Relaxed structures: TiMo3Co8

Biaxial strain was applied to TiMo3Co8 in the (001) plane. Positive strain is tensile. The atoms and the rest of the lattice relaxed, so that the only stress is the imposed one.

TiMo3Co8 (P-4m2), -1% biaxial strain in the (001) plane, spin-polarized, relaxed in PBEsol (VASP):
{"group": "P-4m2", "cell": {"a": 4.577, "c": 6.59}, "sites": [["Co", "4j", 0, 0.2495, 0.3754], ["Co", "4k", 0.2493, 0.5, 0.1257], ["Mo", "1a", 0, 0, 0], ["Mo", "2g", 0, 0.5, 0.7607], ["Ti", "1c", 0.5, 0.5, 0.5]]}

TiMo3Co8 (P-4m2), +1% biaxial strain in the (001) plane, spin-polarized, relaxed in PBEsol (VASP):
{"group": "P-4m2", "cell": {"a": 4.67, "c": 6.47}, "sites": [["Co", "4j", 0, 0.2498, 0.3758], ["Co", "4k", 0.2495, 0.5, 0.126], ["Mo", "1a", 0, 0, 0], ["Mo", "2g", 0, 0.5, 0.7632], ["Ti", "1c", 0.5, 0.5, 0.5]]}

TiMo3Co8 (P-4m2), +2% biaxial strain in the (001) plane, spin-polarized, relaxed in PBEsol (VASP):
{"group": "P-4m2", "cell": {"a": 4.716, "c": 6.414}, "sites": [["Co", "4j", 0, 0.25, 0.3762], ["Co", "4k", 0.2497, 0.5, 0.1262], ["Mo", "1a", 0, 0, 0], ["Mo", "2g", 0, 0.5, 0.7641], ["Ti", "1c", 0.5, 0.5, 0.5]]}

TiMo3Co8 (P-4m2), +2% biaxial strain in the (001) plane, other dimensions held, spin-polarized, relaxed in PBEsol (VASP):
{"group": "P-4m2", "cell": {"a": 4.716, "c": 6.529}, "sites": [["Co", "4j", 0, 0.2498, 0.3759], ["Co", "4k", 0.2496, 0.5, 0.1261], ["Mo", "1a", 0, 0, 0], ["Mo", "2g", 0, 0.5, 0.7667], ["Ti", "1c", 0.5, 0.5, 0.5]]}
